Crystal record: VHfSiN (R3m)

VHfSiN was built from TiHfSiN (R3m; itself made from HfZrCN by substitution) by replacing Ti by V.

Structure relaxed by PBEsol in the program VASP. Relaxed separately: the machine-learned potential PET-MAD-S 1.6.

Computing times, on virtual CPUs of a shared server
Method | k-points | One run
PBEsol (VASP) | 14×14×14 | 4.9 min on 1 CPU
PET-MAD-S 1.6 | n/a | under 1 s on 1 CPU
One run is the wall time to compute the 4-atom cell from scratch, at fixed geometry with those k-points, plus any analysis of its bands, orbitals and charges, which differs between methods.

A machine-learned potential finds that this structure, once disturbed, distorts and gains at least 23 meV per atom. The density of states is a broadened average over interpolated bands, and can be 20% or more from the value at the Fermi level itself. The Fermi velocity is from interpolated bands, which at times puts it 10 to 20% too low.

The crystal is trigonal (R3m). Its primitive cell in extended XYZ format, in Å:
4
Lattice="-3.0861 0 0 1.543 -2.6726 0 1.543 0.8909 6.2775" pbc="T T T"
N 0 -1.782 1.716
Si 0 0 4.556
V -1.543 -0.891 2.687
Hf 0 0 0.456

Property | PBEsol | PET-MAD-S 1.6
Formation energy (eV/atom) | −0.939 | −0.875
Volume per atom (Å³) | 12.94 | 13.18
Bulk modulus (GPa) | n/a | 171
Density of states at E_F (states/eV per atom) | 0.64 | n/a
Mean Fermi velocity (10⁵ m/s) | 3.3 | n/a

It has no band gap in PBEsol, and the states at the Fermi level are mainly V d and Hf d.

At 0 K, PET-MAD-S 1.6 finds it unstable, with imaginary vibration in a supercell of 16 atoms (down to 100i cm⁻¹).